PbFe2F8 (I422)

The starting structure is that of CaCu2F8 (I422), with Cu replaced by Fe, and Ca replaced by Pb.

VASP relaxed the atoms and the lattice in PBE+U, with PBE PAW potentials (F, Fe_pv, Pb_d), a 520 eV cutoff, Gaussian smearing of 0.05 eV, U = 5.3 eV on Fe d and 6×6×6 k-points along the computed cell's own vectors. r2SCAN was run once at that geometry, with no U, from the same starting spins. The spins are collinear and spin–orbit coupling is left out, so no moment has an orbital part. An atom's moment is the part within a sphere round it, so the atoms' moments needn't add up to the cell's. In a test, such moments on V to Ni lay typically 0.2 to 0.4 μB from measured ordered moments. In a test, a search of spin orders like the one below ended with antiparallel spins for three in four known antiferromagnets, and with parallel ones for seven in eight ferromagnets.

Computing times, on virtual CPUs of a shared Intel Xeon server
Method | k-points | Work | Runs | Total CPU time
PBE+U (VASP) | 6×6×6 | 1 cell of 11 atoms, relaxed | 9 | 2.3 h
r2SCAN (VASP) | 6×6×6 | 1 cell of 11 atoms, fixed geometry | 1 | 77 min
A total includes any relaxation, mostly from another method's geometry, and further runs for band edges, spin states, other properties or references, whose cells and meshes can differ.

A machine-learned potential finds that the relaxed structure, once disturbed, distorts and gains about 139 meV per atom or more. The PBE+U formation energy is against the pure elements, each relaxed by the same method but with no U on Fe. It includes the fitted corrections of Wang et al. (2021) that the Materials Project uses: −0.462 eV for each F and −2.256 eV for each Fe. In a test on known compounds, such values lay typically 0.05 eV per atom from measured enthalpies, and over 0.18 in one case of ten. It doesn't show whether the crystal is stable against other compounds.

Property | Method and value
Net spin moment of the 11-atom cell | PBE+U gives 0.00 μB, r2SCAN gives 0.00 μB
Formation energy | PBE+U gives −2.488 eV/atom
Volume | PBE+U gives 15.12 Å³ per atom

In PBE+U the state given has antiparallel spins that cancel, and a gap at the computed k-points. Its spins started with sizes of 5 μB on Fe. The crystal was first relaxed from a start with parallel spins, and two other patterns of signs were then tried at that geometry. The lower lay 10 meV per atom of Fe below the first state, so it was relaxed in its turn and is the one given. The first had parallel spins, with a net moment of 10.00 μB for this cell. So small a difference leaves the true order open. The relaxation kept the symmetry of the atoms and their starting spins. Any distortions of under 0.02 Å were then averaged out.

The crystal is tetragonal (I422). Its 11-atom cell in fractional coordinates:
a, b, c = 7.021, 7.021, 7.021 Å; α, β, γ = 135.73°, 135.73°, 64.4°
F 0.6674 0.1603 0.1172
F 0.4498 0.9568 0.1172
F 0.8397 0.3326 0.8828
F 0.3326 0.4498 0.4929
F 0.0432 0.5502 0.8828
F 0.5502 0.6674 0.5071
F 0.1603 0.0432 0.4929
F 0.9568 0.8397 0.5071
Fe 0.75 0.25 0.5
Fe 0.25 0.75 0.5
Pb 0 0 0

Spin moments in μB, in the same order of atoms:
PBE+U: 0.09 0.09 0.09 −0.09 0.09 −0.09 −0.09 −0.09 4.40 −4.40 0.00
r2SCAN: 0.11 0.11 0.11 −0.11 0.11 −0.11 −0.11 −0.11 4.26 −4.26 0.00